Relaxed structures: Na2MnSnS4

Biaxial strain was applied to Na2MnSnS4 in the (001) plane. Positive strain is tensile. The atoms and the rest of the lattice relaxed, so that the only stress is the imposed one.

Na2MnSnS4 (I-4), spin-polarized, relaxed in HSE06:
{"group": "I-4", "cell": {"a": 6.375, "c": 10.225}, "sites": [["Mn", "2b", 0, 0, 0.5], ["Na", "2a", 0, 0, 0], ["Na", "2c", 0, 0.5, 0.25], ["S", "8g", 0.202, 0.2579, 0.6222], ["Sn", "2d", 0, 0.5, 0.75]]}

Na2MnSnS4 (I-4), spin-polarized, relaxed in r2SCAN+rVV10 (doubtful: it relaxed to a cell whose proportions differ from the given one's by over 8%):
{"group": "I-4", "cell": {"a": 6.523, "c": 9.237}, "sites": [["Mn", "2b", 0, 0, 0.5], ["Na", "2a", 0, 0, 0], ["Na", "2c", 0, 0.5, 0.25], ["S", "8g", 0.203, 0.2575, 0.6169], ["Sn", "2d", 0, 0.5, 0.75]]}

Na2MnSnS4 (I-4), +1% biaxial strain in the (001) plane, spin-polarized, relaxed in HSE06:
{"group": "I-4", "cell": {"a": 6.438, "c": 10.015}, "sites": [["Mn", "2b", 0, 0, 0.5], ["Na", "2a", 0, 0, 0], ["Na", "2c", 0, 0.5, 0.25], ["S", "8g", 0.2012, 0.2586, 0.6213], ["Sn", "2d", 0, 0.5, 0.75]]}

Na2MnSnS4 (I-4), +1% biaxial strain in the (001) plane, spin-polarized, relaxed in PBEsol (doubtful: it relaxed to a cell whose proportions differ from the given one's by over 8%):
{"group": "I-4", "cell": {"a": 6.504, "c": 9.29}, "sites": [["Mn", "2b", 0, 0, 0.5], ["Na", "2a", 0, 0, 0], ["Na", "2c", 0, 0.5, 0.25], ["S", "8g", 0.1984, 0.2532, 0.6147], ["Sn", "2d", 0, 0.5, 0.75]]}

Na2MnSnS4 (I-4), +1% biaxial strain in the (001) plane, spin-polarized, relaxed in r2SCAN:
{"group": "I-4", "cell": {"a": 6.507, "c": 9.566}, "sites": [["Mn", "2b", 0, 0, 0.5], ["Na", "2a", 0, 0, 0], ["Na", "2c", 0, 0.5, 0.25], ["S", "8g", 0.2009, 0.2572, 0.6184], ["Sn", "2d", 0, 0.5, 0.75]]}

Na2MnSnS4 (I-4), +1% biaxial strain in the (001) plane, spin-polarized, relaxed in r2SCAN+rVV10 (doubtful: it relaxed to a cell whose proportions differ from the given one's by over 8%):
{"group": "I-4", "cell": {"a": 6.587, "c": 9.015}, "sites": [["Mn", "2b", 0, 0, 0.5], ["Na", "2a", 0, 0, 0], ["Na", "2c", 0, 0.5, 0.25], ["S", "8g", 0.202, 0.2586, 0.6153], ["Sn", "2d", 0, 0.5, 0.75]]}

Na2MnSnS4 (I-4), +2% biaxial strain in the (001) plane, spin-polarized, relaxed in HSE06:
{"group": "I-4", "cell": {"a": 6.502, "c": 9.798}, "sites": [["Mn", "2b", 0, 0, 0.5], ["Na", "2a", 0, 0, 0], ["Na", "2c", 0, 0.5, 0.25], ["S", "8g", 0.2004, 0.2595, 0.6203], ["Sn", "2d", 0, 0.5, 0.75]]}

Na2MnSnS4 (I-4), +2% biaxial strain in the (001) plane, spin-polarized, relaxed in PBEsol (doubtful: it relaxed to a cell whose proportions differ from the given one's by over 8%):
{"group": "I-4", "cell": {"a": 6.568, "c": 9.063}, "sites": [["Mn", "2b", 0, 0, 0.5], ["Na", "2a", 0, 0, 0], ["Na", "2c", 0, 0.5, 0.25], ["S", "8g", 0.1975, 0.2544, 0.613], ["Sn", "2d", 0, 0.5, 0.75]]}

Na2MnSnS4 (I-4), +2% biaxial strain in the (001) plane, spin-polarized, relaxed in r2SCAN:
{"group": "I-4", "cell": {"a": 6.572, "c": 9.345}, "sites": [["Mn", "2b", 0, 0, 0.5], ["Na", "2a", 0, 0, 0], ["Na", "2c", 0, 0.5, 0.25], ["S", "8g", 0.2, 0.2582, 0.6171], ["Sn", "2d", 0, 0.5, 0.75]]}

Na2MnSnS4 (I-4), +2% biaxial strain in the (001) plane, spin-polarized, relaxed in r2SCAN+rVV10 (doubtful: it relaxed to a cell whose proportions differ from the given one's by over 8%):
{"group": "I-4", "cell": {"a": 6.653, "c": 8.809}, "sites": [["Mn", "2b", 0, 0, 0.5], ["Na", "2a", 0, 0, 0], ["Na", "2c", 0, 0.5, 0.25], ["S", "8g", 0.2008, 0.2599, 0.6135], ["Sn", "2d", 0, 0.5, 0.75]]}

Na2MnSnS4 (I-4), +3% biaxial strain in the (001) plane, spin-polarized, relaxed in HSE06:
{"group": "I-4", "cell": {"a": 6.566, "c": 9.584}, "sites": [["Mn", "2b", 0, 0, 0.5], ["Na", "2a", 0, 0, 0], ["Na", "2c", 0, 0.5, 0.25], ["S", "8g", 0.1994, 0.2606, 0.619], ["Sn", "2d", 0, 0.5, 0.75]]}

Na2MnSnS4 (I-4), +3% biaxial strain in the (001) plane, spin-polarized, relaxed in PBEsol (doubtful: it relaxed to a cell whose proportions differ from the given one's by over 8%):
{"group": "I-4", "cell": {"a": 6.633, "c": 8.85}, "sites": [["Mn", "2b", 0, 0, 0.5], ["Na", "2a", 0, 0, 0], ["Na", "2c", 0, 0.5, 0.25], ["S", "8g", 0.1964, 0.2556, 0.6111], ["Sn", "2d", 0, 0.5, 0.75]]}

Na2MnSnS4 (I-4), +3% biaxial strain in the (001) plane, spin-polarized, relaxed in r2SCAN:
{"group": "I-4", "cell": {"a": 6.636, "c": 9.134}, "sites": [["Mn", "2b", 0, 0, 0.5], ["Na", "2a", 0, 0, 0], ["Na", "2c", 0, 0.5, 0.25], ["S", "8g", 0.1989, 0.2593, 0.6155], ["Sn", "2d", 0, 0.5, 0.75]]}

Na2MnSnS4 (I-4), +3% biaxial strain in the (001) plane, spin-polarized, relaxed in r2SCAN+rVV10 (doubtful: it relaxed to a cell whose proportions differ from the given one's by over 8%):
{"group": "I-4", "cell": {"a": 6.718, "c": 8.624}, "sites": [["Mn", "2b", 0, 0, 0.5], ["Na", "2a", 0, 0, 0], ["Na", "2c", 0, 0.5, 0.25], ["S", "8g", 0.1992, 0.2613, 0.6113], ["Sn", "2d", 0, 0.5, 0.75]]}

Na2MnSnS4 (I-4), +3% biaxial strain in the (001) plane, other dimensions held, spin-polarized, relaxed in HSE06:
{"group": "I-4", "cell": {"a": 6.566, "c": 10.232}, "sites": [["Mn", "2b", 0, 0, 0.5], ["Na", "2a", 0, 0, 0], ["Na", "2c", 0, 0.5, 0.25], ["S", "8g", 0.1942, 0.2602, 0.6216], ["Sn", "2d", 0, 0.5, 0.75]]}

Na2MnSnS4 (I-4), +3% biaxial strain in the (001) plane, other dimensions held, spin-polarized, relaxed in PBEsol (doubtful: it relaxed to a cell whose proportions differ from the given one's by over 8%):
{"group": "I-4", "cell": {"a": 6.633, "c": 9.525}, "sites": [["Mn", "2b", 0, 0, 0.5], ["Na", "2a", 0, 0, 0], ["Na", "2c", 0, 0.5, 0.25], ["S", "8g", 0.1908, 0.2546, 0.615], ["Sn", "2d", 0, 0.5, 0.75]]}

Na2MnSnS4 (I-4), +3% biaxial strain in the (001) plane, other dimensions held, spin-polarized, relaxed in r2SCAN:
{"group": "I-4", "cell": {"a": 6.636, "c": 9.794}, "sites": [["Mn", "2b", 0, 0, 0.5], ["Na", "2a", 0, 0, 0], ["Na", "2c", 0, 0.5, 0.25], ["S", "8g", 0.1937, 0.2588, 0.6186], ["Sn", "2d", 0, 0.5, 0.75]]}

Na2MnSnS4 (I-4), +3% biaxial strain in the (001) plane, other dimensions held, spin-polarized, relaxed in r2SCAN+rVV10 (doubtful: it relaxed to a cell whose proportions differ from the given one's by over 8%):
{"group": "I-4", "cell": {"a": 6.718, "c": 9.239}, "sites": [["Mn", "2b", 0, 0, 0.5], ["Na", "2a", 0, 0, 0], ["Na", "2c", 0, 0.5, 0.25], ["S", "8g", 0.1947, 0.2605, 0.6151], ["Sn", "2d", 0, 0.5, 0.75]]}
